Relaxed structures: MoB2

One point defect at a time was put into MoB2: B vacancy (site 1 of 2); H interstitial; N interstitial. The perfect cell has 24 atoms. Its lattice was held, and the atoms relaxed.

A neutral B vacancy (site 1 of 2) in MoB2 (R-3m), 24-atom cell, relaxed in r2SCAN (VASP):
{"group": "R3m", "cell": {"a": 6.032, "c": 20.886}, "sites": [["B", "3a", 0, 0, 0.1727], ["B", "3a", 0, 0, 0.6825], ["B", "3a", 0, 0, 0.8337], ["B", "9b", 0.0021, 0.5011, 0.1659], ["B", "9b", 0.0035, 0.5017, 0.3183], ["B", "9b", 0.0194, 0.5097, 0.6821], ["B", "9b", 0.1667, 0.3334, 0.1661], ["Mo", "3a", 0, 0, 0.4214], ["Mo", "3a", 0, 0, 0.5757], ["Mo", "9b", 0.013, 0.5065, 0.575], ["Mo", "9b", 0.1695, 0.3389, 0.7577]]}

A neutral B vacancy (site 1 of 2) in MoB2 (R-3m), 24-atom cell, relaxed in PBE (VASP):
{"group": "R3m", "cell": {"a": 6.039, "c": 20.963}, "sites": [["B", "3a", 0, 0, 0.1662], ["B", "3a", 0, 0, 0.3176], ["B", "3a", 0, 0, 0.8278], ["B", "9b", 0, 0.5, 0.1672], ["B", "9b", 0.1677, 0.3354, 0.1673], ["B", "9b", 0.1684, 0.3367, 0.015], ["B", "9b", 0.1763, 0.3527, 0.6514], ["Mo", "3a", 0, 0, 0.4241], ["Mo", "3a", 0, 0, 0.5785], ["Mo", "9b", 0.0048, 0.5024, 0.5757], ["Mo", "9b", 0.1727, 0.3454, 0.7582]]}

A neutral H interstitial in MoB2 (R-3m), 24-atom cell, relaxed in r2SCAN (VASP):
{"group": "R3m", "cell": {"a": 6.032, "c": 20.886}, "sites": [["B", "3a", 0, 0, 0.1821], ["B", "3a", 0, 0, 0.3289], ["B", "3a", 0, 0, 0.6671], ["B", "3a", 0, 0, 0.8186], ["B", "9b", 0.005, 0.5025, 0.8193], ["B", "9b", 0.1667, 0.3334, 0.6653], ["B", "9b", 0.1669, 0.3339, 0.0015], ["B", "9b", 0.1684, 0.3369, 0.5157], ["H", "3a", 0, 0, 0.4424], ["Mo", "3a", 0, 0, 0.0762], ["Mo", "3a", 0, 0, 0.9246], ["Mo", "9b", 0.1668, 0.3336, 0.4094], ["Mo", "9b", 0.1673, 0.3345, 0.2578]]}

A neutral H interstitial in MoB2 (R-3m), 24-atom cell, relaxed in PBE (VASP):
{"group": "R3m", "cell": {"a": 6.039, "c": 20.963}, "sites": [["B", "3a", 0, 0, 0.1709], ["B", "3a", 0, 0, 0.318], ["B", "3a", 0, 0, 0.6813], ["B", "3a", 0, 0, 0.8329], ["B", "9b", 0, 0.5, 0.1681], ["B", "9b", 0.0005, 0.5002, 0.8319], ["B", "9b", 0.0035, 0.5018, 0.3178], ["B", "9b", 0.1692, 0.3384, 0.014], ["H", "3a", 0, 0, 0.0563], ["Mo", "3a", 0, 0, 0.4238], ["Mo", "3a", 0, 0, 0.5756], ["Mo", "9b", 0.0004, 0.5002, 0.4239], ["Mo", "9b", 0.001, 0.5005, 0.5757]]}

A neutral N interstitial in MoB2 (R-3m), 24-atom cell, relaxed in r2SCAN (VASP):
{"group": "R3m", "cell": {"a": 6.032, "c": 20.886}, "sites": [["B", "3a", 0, 0, 0.1732], ["B", "3a", 0, 0, 0.3191], ["B", "3a", 0, 0, 0.6546], ["B", "3a", 0, 0, 0.8277], ["B", "9b", 0.0018, 0.5009, 0.8099], ["B", "9b", 0.0018, 0.5009, 0.3238], ["B", "9b", 0.0234, 0.5117, 0.1769], ["B", "9b", 0.167, 0.334, 0.993], ["Mo", "3a", 0, 0, 0.0672], ["Mo", "3a", 0, 0, 0.919], ["Mo", "9b", 0.0223, 0.5112, 0.0642], ["Mo", "9b", 0.1672, 0.3343, 0.2491], ["N", "3a", 0, 0, 0.7643]]}

A neutral N interstitial in MoB2 (R-3m), 24-atom cell, relaxed in PBE (VASP):
{"group": "R3m", "cell": {"a": 6.039, "c": 20.963}, "sites": [["B", "3a", 0, 0, 0.1808], ["B", "3a", 0, 0, 0.3269], ["B", "3a", 0, 0, 0.6722], ["B", "3a", 0, 0, 0.8452], ["B", "9b", 0.0005, 0.5003, 0.8404], ["B", "9b", 0.1675, 0.335, 0.5095], ["B", "9b", 0.1675, 0.335, 0.0233], ["B", "9b", 0.1779, 0.3559, 0.6567], ["Mo", "3a", 0, 0, 0.4326], ["Mo", "3a", 0, 0, 0.581], ["Mo", "9b", 0.0011, 0.5005, 0.5843], ["Mo", "9b", 0.1777, 0.3554, 0.769], ["N", "3a", 0, 0, 0.7358]]}
